Magnetic moments of Re11MnC4 (Amm2)

The starting structure is that of VRe11B4 (Amm2), with V replaced by Mn, and B replaced by C.

VASP relaxed the atoms and the lattice in PBE, with PBE PAW potentials (C, Mn_pv, Re), a 520 eV cutoff, Gaussian smearing of 0.1 eV and 2×10×10 k-points along the computed cell's own vectors. The spins are collinear and spin–orbit coupling is left out, so no moment has an orbital part. An atom's moment is the part within a sphere round it, so the atoms' moments needn't add up to the cell's.

Computing times, on virtual CPUs of a shared Intel Xeon server
Method | k-points | Work | Runs | Total CPU time
PBE (VASP) | 2×10×10 | 1 cell of 16 atoms, relaxed | 4 | 4.7 h
A total includes any relaxation, mostly from another method's geometry, and further runs for band edges, spin states, other properties or references, whose cells and meshes can differ.

The PBE formation energy is against the pure elements, each relaxed by the same method, and has no fitted corrections. In a test on known compounds, such values lay typically 0.05 eV per atom from measured enthalpies, and over 0.18 in one case of ten.

The crystal is orthorhombic, Amm2 (No. 38), with a = 15.130 Å, b = 2.792 Å, c = 9.247 Å. These and the sites are of the conventional cell, and the computed one has 16 atoms.

Element | Site | Position | Spin moment in PBE (μB)
C | 2a | 0, 0, 0.7494 | 0.00
C | 2b | 1/2, 0, 0.7266 | 0.00
C | 4c | 0.2443, 0, 0.2673 | 0.00
Mn | 2a | 0, 0, 0.4136 | 0.01
Re | 4c | 0.0838, 0, 0.1302 | 0.00
Re | 4c | 0.4130, 0, 0.1209 | 0.00
Re | 4c | 0.1577, 0, 0.8775 | 0.00
Re | 4c | 0.3326, 0, 0.8689 | 0.00
Re | 2b | 1/2, 0, 0.4059 | 0.00
Re | 4c | 0.2490, 0, 0.5875 | 0.00

Net spin moment of the 16-atom cell: PBE gives 0.02 μB
Formation energy: PBE gives 0.182 eV/atom
Volume: PBE gives 12.21 Å³ per atom

In PBE the state given has no atom with a moment of 0.1 μB or more, and no gap or one of under 0.1 eV. Its spins started with sizes of 4 μB on Mn. The crystal was relaxed from a start with parallel spins. No antiparallel start was tried, and one might keep its moments. The relaxation kept the symmetry of the atoms and their starting spins. Any distortions of under 0.02 Å were then averaged out.

As the formation energy is positive, the crystal is unstable against its elements in this method.